Crystal record: Nb2WS6 (C2/m)

Nb2WS6 was modelled from Nb2MoSe6 (C2/m) by replacing Mo by W, then replacing Se by S.

The geometry is from r2SCAN+D3(BJ) (our DFT code, 500 eV cutoff) under symmetry constraints. Single-point runs followed with the hybrid HSE06+D3(BJ) (our DFT code). Values from rVV10 (our DFT code) follow a separate relaxation.

Computing times, on virtual CPUs of a shared Intel Xeon server
Method | k-points | One run
r2SCAN+D3(BJ) (our DFT code) | 10×5×10 | 2.8 min on 2 CPUs
r2SCAN+D3(BJ) (VASP) | 10×5×10 | not given
rVV10 (our DFT code) | 10×5×10 | 1.7 min on 2 CPUs
r2SCAN (our DFT code) | 10×5×10 | 3.4 min on 1 CPU
HSE06+D3(BJ) (our DFT code) | 10×5×10 | 2.1 min on 12 CPUs
PBEsol+DMFT (w2dynamics) | 10×6×10 | not given
One run is the wall time to compute the 9-atom cell from scratch, at fixed geometry with those k-points, plus any analysis of its bands, orbitals and charges, which differs between methods. DMFT's k-points and times are for primitive cells, which can have fewer atoms, and one run covers its bands and all the iterations of its loop.

A machine-learned potential finds that this structure, once disturbed, distorts and gains at least 8 meV per atom. The formation energy's elemental references include the S8 molecule. HSE06+D3(BJ) tends to make a metal's bands too wide and its moments too large, so a GGA is often nearer to measurement. The density of states is a broadened average over interpolated bands, and can be 20% or more from the value at the Fermi level itself.

The crystal is monoclinic, C2/m (No. 12), with a = 15.531 Å, b = 3.349 Å, c = 7.079 Å, β = 109.4°. Its sites are S 4i (0.1673, 0, 0.068), 4i (0.1714, 0, 0.570), 4i (0.4908, 0, 0.245); Nb 4i (0.6503, 0, 0.300); W 2a (0, 0, 0).

Formation energy (eV/atom): r2SCAN+D3(BJ) gives −1.086, rVV10 gives −0.989
Volume per atom (Å³): r2SCAN+D3(BJ) gives 19.29, rVV10 gives 19.89
Density of states within 0.4 eV of E_F (states/eV per atom): r2SCAN+D3(BJ) gives 0.31, HSE06+D3(BJ) gives 0.23, rVV10 gives 0.36

It has no band gap in r2SCAN+D3(BJ), and the states at the Fermi level are mainly S p, Nb d and W d. It has none in HSE06+D3(BJ) either. The tight-binding model GFN1-xTB disagrees on the density of states within 0.4 eV of E_F, giving 0.66 states/eV per atom. Dynamical mean-field theory (PBEsol+DMFT in w2dynamics; U = 3 eV and J = 0.48 eV on Nb d; a static U of 3 eV on S p) describes the paramagnet at 600 K. Such results depend on U and J, and some true Mott insulators stay metals. The paramagnet is a Fermi liquid. It has a mass enhancement of 1.0 and no large unscreened d moment.